Relaxed structures: NiF2

In NiF2, every Ni atom was replaced by Mn, Zn or Pd. Each began in the structure of NiF2, and the atoms and the lattice relaxed within its symmetry.

NiF2 (P42/mnm), spin-polarized, relaxed in PBEsol (GPAW):
{"group": "P4_2/mnm", "cell": {"a": 4.637, "c": 3.043}, "sites": [["F", "4f", 0.1974, 0.8026, 0.5], ["Ni", "2a", 0, 0, 0]]}

NiF2 (P42/mnm), spin-polarized, relaxed in WC (SIESTA):
{"group": "P4_2/mnm", "cell": {"a": 4.633, "c": 3.057}, "sites": [["F", "4f", 0.1969, 0.8031, 0.5], ["Ni", "2a", 0, 0, 0]]}

MnF2 (P42/mnm), spin-polarized, relaxed in PBEsol (GPAW):
{"group": "P4_2/mnm", "cell": {"a": 4.878, "c": 3.294}, "sites": [["F", "4f", 0.1966, 0.8034, 0.5], ["Mn", "2a", 0, 0, 0]]}

PdF2 (P42/mnm), relaxed in PBEsol (GPAW):
{"group": "P4_2/mnm", "cell": {"a": 4.842, "c": 3.46}, "sites": [["F", "4f", 0.1937, 0.8063, 0.5], ["Pd", "2a", 0, 0, 0]]}

PdF2 (P42/mnm), relaxed in WC (SIESTA):
{"group": "P4_2/mnm", "cell": {"a": 4.807, "c": 3.476}, "sites": [["F", "4f", 0.1935, 0.8065, 0.5], ["Pd", "2a", 0, 0, 0]]}

PdF2 (P42/mnm), held on the lattice of NiF2, relaxed in PBEsol (GPAW):
{"group": "P4_2/mnm", "cell": {"a": 4.637, "c": 3.043}, "sites": [["F", "4f", 0.2064, 0.7936, 0.5], ["Pd", "2a", 0, 0, 0]]}
